Hexagonal Zr2RuB from first principles

This crystal was derived from Zr2RuC (P63/mmc; itself made from Nb2AlC by substitution) by replacing C by B.

PBEsol: plane-wave DFT, gave the structure
PET-MAD-S 1.6: machine-learned potential, relaxed for itself
r2SCAN: meta-GGA DFT, relaxed for itself

Computing times, on virtual CPUs of a shared Intel Xeon (Granite Rapids) server
Method | k-points | One run
PBEsol | 13×13×3 | 34 s on 1 CPU
r2SCAN | 13×13×3 | 35 s on 1 CPU
PET-MAD-S 1.6 | n/a | under 1 s on 1 CPU
One run is the wall time to compute the 8-atom cell from scratch, at fixed geometry with those k-points, plus any analysis of its bands, orbitals and charges, which differs between methods.

The resistivity is only the part that phonons cause in a perfect, ordered crystal, by the Boltzmann equation with harmonic phonons and no thermal expansion. In tests, half of 39 compounds measured 1.2 to 2 times PBEsol's, in part from their defects. A third measured more, carbides often several times as much, and a few somewhat less. With a mean free path under about 3 nm a real metal's resistivity begins to saturate. That is left out, and may be why PBEsol puts titanium's and vanadium's about 25% high. The mean over directions is the inverse of the mean conductivity, and is near a polycrystal's value.

data_Zr2RuB
_symmetry_space_group_name_H-M 'P63/mmc'
_symmetry_Int_Tables_number 194
_cell_length_a 3.272
_cell_length_b 3.272
_cell_length_c 13.767
_cell_angle_alpha 90
_cell_angle_beta 90
_cell_angle_gamma 120
loop_
_atom_site_label
_atom_site_fract_x
_atom_site_fract_y
_atom_site_fract_z
B1 0 0 0
Zr1 0.3333 0.6667 0.1057
Ru1 0.6667 0.3333 0.25

At 0 K, PBEsol finds no imaginary vibration in a supercell of 144 atoms.

Property | PBEsol | PET-MAD-S 1.6 | r2SCAN
Formation energy (eV/atom) | −0.232 | −0.297 | −0.283
Volume per atom (Å³) | 15.96 | 16.58 | 16.46
Resistivity from phonons at 300 K (mean over directions), in μΩ cm | 62.5 | n/a | n/a
Bulk modulus (GPa) | 161 | 139 | 153

It has no band gap in PBEsol, and the states at the Fermi level are mainly Zr d and Ru d.